Relaxed structures: TiMoSeTe3

One point defect at a time was put into TiMoSeTe3: Ti vacancy (site 2 of 2); Se vacancy (site 1 of 2); Te vacancy (site 2 of 6). The perfect cell has 36 atoms. Its lattice was held, and the atoms relaxed.

TiMoSeTe3 (P3m1), relaxed in r2SCAN+rVV10 (VASP):
{"group": "P3m1", "cell": {"a": 3.57, "c": 27.648}, "sites": [["Mo", "1b", "1/3", "2/3", 0.376], ["Mo", "1c", "2/3", "1/3", 0.6174], ["Se", "1c", "2/3", "1/3", 0.3187], ["Se", "1c", "2/3", "1/3", 0.4331], ["Te", "1b", "1/3", "2/3", 0.0669], ["Te", "1b", "1/3", "2/3", 0.1987], ["Te", "1b", "1/3", "2/3", 0.5528], ["Te", "1b", "1/3", "2/3", 0.6821], ["Te", "1c", "2/3", "1/3", 0.808], ["Te", "1c", "2/3", "1/3", 0.9397], ["Ti", "1b", "1/3", "2/3", 0.8738], ["Ti", "1c", "2/3", "1/3", 0.1328]]}

TiMoSeTe3 (P3m1), relaxed in rev-vdW-DF2 (VASP):
{"group": "P3m1", "cell": {"a": 3.531, "c": 27.513}, "sites": [["Mo", "1b", "1/3", "2/3", 0.6239], ["Mo", "1c", "2/3", "1/3", 0.3822], ["Se", "1c", "2/3", "1/3", 0.5655], ["Se", "1c", "2/3", "1/3", 0.6822], ["Te", "1b", "1/3", "2/3", 0.3162], ["Te", "1b", "1/3", "2/3", 0.4482], ["Te", "1b", "1/3", "2/3", 0.7999], ["Te", "1b", "1/3", "2/3", 0.9349], ["Te", "1c", "2/3", "1/3", 0.059], ["Te", "1c", "2/3", "1/3", 0.1939], ["Ti", "1b", "1/3", "2/3", 0.1266], ["Ti", "1c", "2/3", "1/3", 0.8674]]}

A neutral Ti vacancy (site 2 of 2) in TiMoSeTe3 (P3m1), 36-atom cell, relaxed in r2SCAN+rVV10 (VASP):
{"group": "P31m", "cell": {"a": 6.183, "c": 27.648}, "sites": [["Mo", "1a", 0, 0, 0.6173], ["Mo", "2b", "1/3", "2/3", 0.6173], ["Mo", "3c", 0, 0.3334, 0.3738], ["Se", "1a", 0, 0, 0.3168], ["Se", "1a", 0, 0, 0.4311], ["Se", "2b", "1/3", "2/3", 0.3164], ["Se", "2b", "1/3", "2/3", 0.431], ["Te", "1a", 0, 0, 0.8104], ["Te", "1a", 0, 0, 0.942], ["Te", "2b", "1/3", "2/3", 0.8106], ["Te", "2b", "1/3", "2/3", 0.9427], ["Te", "3c", 0, 0.32, 0.1956], ["Te", "3c", 0, 0.3204, 0.0693], ["Te", "3c", 0, 0.3333, 0.5526], ["Te", "3c", 0, 0.3334, 0.682], ["Ti", "2b", "1/3", "2/3", 0.1325], ["Ti", "3c", 0, 0.3334, 0.8765]]}

A neutral Ti vacancy (site 2 of 2) in TiMoSeTe3 (P3m1), 36-atom cell, relaxed in rev-vdW-DF2 (VASP):
{"group": "P31m", "cell": {"a": 6.116, "c": 27.513}, "sites": [["Mo", "1a", 0, 0, 0.6178], ["Mo", "2b", "1/3", "2/3", 0.6178], ["Mo", "3c", 0, 0.3336, 0.3755], ["Se", "1a", 0, 0, 0.3173], ["Se", "1a", 0, 0, 0.4338], ["Se", "2b", "1/3", "2/3", 0.3169], ["Se", "2b", "1/3", "2/3", 0.4338], ["Te", "1a", 0, 0, 0.8072], ["Te", "1a", 0, 0, 0.9419], ["Te", "2b", "1/3", "2/3", 0.8073], ["Te", "2b", "1/3", "2/3", 0.9427], ["Te", "3c", 0, 0.3234, 0.1986], ["Te", "3c", 0, 0.3238, 0.0652], ["Te", "3c", 0, 0.3333, 0.5518], ["Te", "3c", 0, 0.3334, 0.6838], ["Ti", "2b", "1/3", "2/3", 0.132], ["Ti", "3c", 0, 0.3336, 0.8748]]}

A neutral Se vacancy (site 1 of 2) in TiMoSeTe3 (P3m1), 36-atom cell, relaxed in r2SCAN+rVV10 (VASP):
{"group": "P31m", "cell": {"a": 6.183, "c": 27.648}, "sites": [["Mo", "1a", 0, 0, 0.6168], ["Mo", "2b", "1/3", "2/3", 0.6163], ["Mo", "3c", 0, 0.4056, 0.3741], ["Se", "1a", 0, 0, 0.3755], ["Se", "2b", "1/3", "2/3", 0.3124], ["Se", "2b", "1/3", "2/3", 0.4359], ["Te", "1a", 0, 0, 0.8063], ["Te", "1a", 0, 0, 0.9381], ["Te", "2b", "1/3", "2/3", 0.8064], ["Te", "2b", "1/3", "2/3", 0.938], ["Te", "3c", 0, 0.332, 0.5519], ["Te", "3c", 0, 0.3321, 0.1962], ["Te", "3c", 0, 0.3339, 0.6812], ["Te", "3c", 0, 0.334, 0.0645], ["Ti", "1a", 0, 0, 0.1297], ["Ti", "2b", "1/3", "2/3", 0.1305], ["Ti", "3c", 0, 0.3333, 0.8722]]}

A neutral Se vacancy (site 1 of 2) in TiMoSeTe3 (P3m1), 36-atom cell, relaxed in rev-vdW-DF2 (VASP):
{"group": "P31m", "cell": {"a": 6.116, "c": 27.513}, "sites": [["Mo", "1a", 0, 0, 0.6177], ["Mo", "2b", "1/3", "2/3", 0.6171], ["Mo", "3c", 0, 0.4092, 0.3744], ["Se", "1a", 0, 0, 0.3757], ["Se", "2b", "1/3", "2/3", 0.3111], ["Se", "2b", "1/3", "2/3", 0.4377], ["Te", "1a", 0, 0, 0.8046], ["Te", "1a", 0, 0, 0.9395], ["Te", "2b", "1/3", "2/3", 0.8046], ["Te", "2b", "1/3", "2/3", 0.9394], ["Te", "3c", 0, 0.3317, 0.5514], ["Te", "3c", 0, 0.3318, 0.1969], ["Te", "3c", 0, 0.334, 0.6833], ["Te", "3c", 0, 0.3341, 0.062], ["Ti", "1a", 0, 0, 0.1286], ["Ti", "2b", "1/3", "2/3", 0.1296], ["Ti", "3c", 0, 0.3333, 0.8719]]}

A neutral Te vacancy (site 2 of 6) in TiMoSeTe3 (P3m1), 36-atom cell, relaxed in r2SCAN+rVV10 (VASP) (doubtful: the cell, or its vacuum, may be too small for this result):
{"group": "P31m", "cell": {"a": 6.183, "c": 27.648}, "sites": [["Mo", "1a", 0, 0, 0.6126], ["Mo", "2b", "1/3", "2/3", 0.6132], ["Mo", "3c", 0, 0.3333, 0.3737], ["Se", "1a", 0, 0, 0.3166], ["Se", "1a", 0, 0, 0.4308], ["Se", "2b", "1/3", "2/3", 0.3166], ["Se", "2b", "1/3", "2/3", 0.4308], ["Te", "1a", 0, 0, 0.876], ["Te", "2b", "1/3", "2/3", 0.7973], ["Te", "2b", "1/3", "2/3", 0.9471], ["Te", "3c", 0, 0.3316, 0.0674], ["Te", "3c", 0, 0.3317, 0.6775], ["Te", "3c", 0, 0.3341, 0.5483], ["Te", "3c", 0, 0.3344, 0.1988], ["Ti", "1a", 0, 0, 0.1341], ["Ti", "2b", "1/3", "2/3", 0.1327], ["Ti", "3c", 0, 0.5004, 0.8721]]}

A neutral Te vacancy (site 2 of 6) in TiMoSeTe3 (P3m1), 36-atom cell, relaxed in rev-vdW-DF2 (VASP) (doubtful: the cell, or its vacuum, may be too small for this result):
{"group": "P31m", "cell": {"a": 6.116, "c": 27.513}, "sites": [["Mo", "1a", 0, 0, 0.6125], ["Mo", "2b", "1/3", "2/3", 0.6132], ["Mo", "3c", 0, 0.3333, 0.374], ["Se", "1a", 0, 0, 0.3156], ["Se", "1a", 0, 0, 0.4322], ["Se", "2b", "1/3", "2/3", 0.3156], ["Se", "2b", "1/3", "2/3", 0.4322], ["Te", "1a", 0, 0, 0.8748], ["Te", "2b", "1/3", "2/3", 0.7959], ["Te", "2b", "1/3", "2/3", 0.9483], ["Te", "3c", 0, 0.3313, 0.6788], ["Te", "3c", 0, 0.3314, 0.0659], ["Te", "3c", 0, 0.3342, 0.547], ["Te", "3c", 0, 0.3345, 0.2004], ["Ti", "1a", 0, 0, 0.1342], ["Ti", "2b", "1/3", "2/3", 0.1327], ["Ti", "3c", 0, 0.5003, 0.8719]]}
